Relaxed structures: PbHfO3

The crystal structure of PbHfO3 was changed from P4mm to Pm-3m or I4/m. The composition was held, and the atoms and the lattice relaxed within each structure's symmetry.

PbHfO3 (P4mm), unstable to distortion according to a learned potential, relaxed in r2SCAN (VASP):
{"group": "P4mm", "cell": {"a": 4.111, "c": 4.183}, "sites": [["Hf", "1b", 0.5, 0.5, 0.5533], ["O", "1b", 0.5, 0.5, 0.0276], ["O", "2c", 0, 0.5, 0.4941], ["Pb", "1a", 0, 0, 0.1211]]}
